Relaxed structures: VTaGe4

Hydrostatic pressure was applied to VTaGe4. The atoms and the lattice relaxed at each pressure.

VTaGe4 (C2/m), relaxed in LDA (VASP):
{"group": "C2/m", "cell": {"a": 8.93, "b": 3.285, "c": 6.583, "beta": 111.58}, "sites": [["Ge", "4i", 0.1606, 0.5, 0.8398], ["Ge", "4i", 0.1626, 0.5, 0.3217], ["Ta", "2c", 0, 0, 0.5], ["V", "2a", 0, 0, 0]]}

VTaGe4 (C2/m), relaxed in HSE12s (our DFT code):
{"group": "C2/m", "cell": {"a": 8.96, "b": 3.286, "c": 6.627, "beta": 111.7}, "sites": [["Ge", "4i", 0.1609, 0.5, 0.8419], ["Ge", "4i", 0.1622, 0.5, 0.3189], ["Ta", "2c", 0, 0, 0.5], ["V", "2a", 0, 0, 0]]}

VTaGe4 (C2/m), relaxed in optB88-vdW (CP2K):
{"group": "C2/m", "cell": {"a": 9.229, "b": 3.37, "c": 6.769, "beta": 111.65}, "sites": [["Ge", "4i", 0.1572, 0.5, 0.8385], ["Ge", "4i", 0.1612, 0.5, 0.3213], ["Ta", "2c", 0, 0, 0.5], ["V", "2a", 0, 0, 0]]}

VTaGe4 (C2/m), at 5 GPa, relaxed in r2SCAN (our DFT code):
{"group": "C2/m", "cell": {"a": 8.887, "b": 3.285, "c": 6.576, "beta": 111.68}, "sites": [["Ge", "4i", 0.1619, 0.5, 0.8403], ["Ge", "4i", 0.1628, 0.5, 0.3217], ["Ta", "2c", 0, 0, 0.5], ["V", "2a", 0, 0, 0]]}

VTaGe4 (C2/m), at 5 GPa, relaxed in PBEsol (our DFT code):
{"group": "C2/m", "cell": {"a": 8.87, "b": 3.264, "c": 6.538, "beta": 111.58}, "sites": [["Ge", "4i", 0.1617, 0.5, 0.8403], ["Ge", "4i", 0.1632, 0.5, 0.322], ["Ta", "2c", 0, 0, 0.5], ["V", "2a", 0, 0, 0]]}

VTaGe4 (C2/m), at 5 GPa, relaxed in LDA (VASP):
{"group": "C2/m", "cell": {"a": 8.849, "b": 3.252, "c": 6.519, "beta": 111.56}, "sites": [["Ge", "4i", 0.1612, 0.5, 0.8403], ["Ge", "4i", 0.163, 0.5, 0.3216], ["Ta", "2c", 0, 0, 0.5], ["V", "2a", 0, 0, 0]]}

VTaGe4 (C2/m), at 5 GPa, relaxed in r2SCAN+SOC (our DFT code):
{"group": "C2/m", "cell": {"a": 8.884, "b": 3.284, "c": 6.577, "beta": 111.69}, "sites": [["Ge", "4i", 0.162, 0.5, 0.8404], ["Ge", "4i", 0.1628, 0.5, 0.3217], ["Ta", "2c", 0, 0, 0.5], ["V", "2a", 0, 0, 0]]}

VTaGe4 (C2/m), at 5 GPa, relaxed in HSE06 (our DFT code):
{"group": "C2/m", "cell": {"a": 8.883, "b": 3.263, "c": 6.568, "beta": 111.66}, "sites": [["Ge", "4i", 0.1616, 0.5, 0.8415], ["Ge", "4i", 0.1626, 0.5, 0.3199], ["Ta", "2c", 0, 0, 0.5], ["V", "2a", 0, 0, 0]]}

VTaGe4 (C2/m), at 5 GPa, relaxed in optB88-vdW (CP2K):
{"group": "C2/m", "cell": {"a": 9.091, "b": 3.329, "c": 6.683, "beta": 111.63}, "sites": [["Ge", "4i", 0.1588, 0.5, 0.8393], ["Ge", "4i", 0.1618, 0.5, 0.3214], ["Ta", "2c", 0, 0, 0.5], ["V", "2a", 0, 0, 0]]}

VTaGe4 (C2/m), at 10 GPa, relaxed in r2SCAN (our DFT code):
{"group": "C2/m", "cell": {"a": 8.813, "b": 3.254, "c": 6.515, "beta": 111.65}, "sites": [["Ge", "4i", 0.1625, 0.5, 0.8407], ["Ge", "4i", 0.1632, 0.5, 0.3217], ["Ta", "2c", 0, 0, 0.5], ["V", "2a", 0, 0, 0]]}

VTaGe4 (C2/m), at 10 GPa, relaxed in PBEsol (our DFT code):
{"group": "C2/m", "cell": {"a": 8.795, "b": 3.234, "c": 6.478, "beta": 111.56}, "sites": [["Ge", "4i", 0.1622, 0.5, 0.8407], ["Ge", "4i", 0.1635, 0.5, 0.3219], ["Ta", "2c", 0, 0, 0.5], ["V", "2a", 0, 0, 0]]}

VTaGe4 (C2/m), at 10 GPa, relaxed in LDA (VASP):
{"group": "C2/m", "cell": {"a": 8.778, "b": 3.224, "c": 6.463, "beta": 111.54}, "sites": [["Ge", "4i", 0.1616, 0.5, 0.8406], ["Ge", "4i", 0.1633, 0.5, 0.3215], ["Ta", "2c", 0, 0, 0.5], ["V", "2a", 0, 0, 0]]}

VTaGe4 (C2/m), at 10 GPa, relaxed in r2SCAN+SOC (our DFT code):
{"group": "C2/m", "cell": {"a": 8.81, "b": 3.253, "c": 6.516, "beta": 111.66}, "sites": [["Ge", "4i", 0.1625, 0.5, 0.8407], ["Ge", "4i", 0.1631, 0.5, 0.3217], ["Ta", "2c", 0, 0, 0.5], ["V", "2a", 0, 0, 0]]}

VTaGe4 (C2/m), at 10 GPa, relaxed in HSE06 (our DFT code):
{"group": "C2/m", "cell": {"a": 8.809, "b": 3.235, "c": 6.509, "beta": 111.64}, "sites": [["Ge", "4i", 0.1621, 0.5, 0.8417], ["Ge", "4i", 0.163, 0.5, 0.32], ["Ta", "2c", 0, 0, 0.5], ["V", "2a", 0, 0, 0]]}

VTaGe4 (C2/m), at 10 GPa, relaxed in optB88-vdW (CP2K):
{"group": "C2/m", "cell": {"a": 8.984, "b": 3.294, "c": 6.61, "beta": 111.62}, "sites": [["Ge", "4i", 0.1599, 0.5, 0.8399], ["Ge", "4i", 0.1623, 0.5, 0.3213], ["Ta", "2c", 0, 0, 0.5], ["V", "2a", 0, 0, 0]]}

VTaGe4 (C2/m), at 20 GPa, relaxed in r2SCAN (our DFT code):
{"group": "C2/m", "cell": {"a": 8.688, "b": 3.201, "c": 6.412, "beta": 111.6}, "sites": [["Ge", "4i", 0.1632, 0.5, 0.8413], ["Ge", "4i", 0.1638, 0.5, 0.3216], ["Ta", "2c", 0, 0, 0.5], ["V", "2a", 0, 0, 0]]}

VTaGe4 (C2/m), at 20 GPa, relaxed in PBEsol (our DFT code):
{"group": "C2/m", "cell": {"a": 8.671, "b": 3.182, "c": 6.38, "beta": 111.52}, "sites": [["Ge", "4i", 0.1629, 0.5, 0.8412], ["Ge", "4i", 0.1641, 0.5, 0.3218], ["Ta", "2c", 0, 0, 0.5], ["V", "2a", 0, 0, 0]]}

VTaGe4 (C2/m), at 20 GPa, relaxed in LDA (VASP):
{"group": "C2/m", "cell": {"a": 8.659, "b": 3.174, "c": 6.367, "beta": 111.5}, "sites": [["Ge", "4i", 0.1623, 0.5, 0.8412], ["Ge", "4i", 0.1638, 0.5, 0.3215], ["Ta", "2c", 0, 0, 0.5], ["V", "2a", 0, 0, 0]]}

VTaGe4 (C2/m), at 20 GPa, relaxed in r2SCAN+SOC (our DFT code):
{"group": "C2/m", "cell": {"a": 8.685, "b": 3.201, "c": 6.412, "beta": 111.61}, "sites": [["Ge", "4i", 0.1633, 0.5, 0.8413], ["Ge", "4i", 0.1638, 0.5, 0.3216], ["Ta", "2c", 0, 0, 0.5], ["V", "2a", 0, 0, 0]]}

VTaGe4 (C2/m), at 20 GPa, relaxed in HSE06 (our DFT code):
{"group": "C2/m", "cell": {"a": 8.687, "b": 3.186, "c": 6.409, "beta": 111.59}, "sites": [["Ge", "4i", 0.1628, 0.5, 0.8421], ["Ge", "4i", 0.1635, 0.5, 0.3201], ["Ta", "2c", 0, 0, 0.5], ["V", "2a", 0, 0, 0]]}

VTaGe4 (C2/m), at 20 GPa, relaxed in HSE12s (our DFT code):
{"group": "C2/m", "cell": {"a": 8.682, "b": 3.179, "c": 6.405, "beta": 111.6}, "sites": [["Ge", "4i", 0.1627, 0.5, 0.8427], ["Ge", "4i", 0.1635, 0.5, 0.3194], ["Ta", "2c", 0, 0, 0.5], ["V", "2a", 0, 0, 0]]}

VTaGe4 (C2/m), at 20 GPa, relaxed in optB88-vdW (CP2K):
{"group": "C2/m", "cell": {"a": 8.82, "b": 3.233, "c": 6.493, "beta": 111.59}, "sites": [["Ge", "4i", 0.1613, 0.5, 0.8407], ["Ge", "4i", 0.163, 0.5, 0.3213], ["Ta", "2c", 0, 0, 0.5], ["V", "2a", 0, 0, 0]]}
